Relaxed structures: WMoSe4

Hydrostatic pressure was applied to WMoSe4. The atoms and the lattice relaxed at each pressure.

WMoSe4 (P-3m1), at 1.5 GPa, relaxed in rev-vdW-DF2 (VASP):
{"group": "P-3m1", "cell": {"a": 3.286, "c": 25.558}, "sites": [["Mo", "2d", "1/3", "2/3", 0.3754], ["Se", "2d", "1/3", "2/3", 0.0593], ["Se", "2d", "1/3", "2/3", 0.1915], ["Se", "2d", "1/3", "2/3", 0.5589], ["Se", "2d", "1/3", "2/3", 0.6903], ["W", "2d", "1/3", "2/3", 0.8746]]}

WMoSe4 (P-3m1), at 3 GPa, relaxed in rev-vdW-DF2 (VASP):
{"group": "P-3m1", "cell": {"a": 3.271, "c": 25.191}, "sites": [["Mo", "2d", "1/3", "2/3", 0.3754], ["Se", "2d", "1/3", "2/3", 0.0582], ["Se", "2d", "1/3", "2/3", 0.1925], ["Se", "2d", "1/3", "2/3", 0.5579], ["Se", "2d", "1/3", "2/3", 0.6913], ["W", "2d", "1/3", "2/3", 0.8746]]}

WMoSe4 (P-3m1), at 6 GPa, relaxed in rev-vdW-DF2 (VASP):
{"group": "P-3m1", "cell": {"a": 3.243, "c": 24.684}, "sites": [["Mo", "2d", "1/3", "2/3", 0.3754], ["Se", "2d", "1/3", "2/3", 0.0567], ["Se", "2d", "1/3", "2/3", 0.194], ["Se", "2d", "1/3", "2/3", 0.5565], ["Se", "2d", "1/3", "2/3", 0.6928], ["W", "2d", "1/3", "2/3", 0.8746]]}
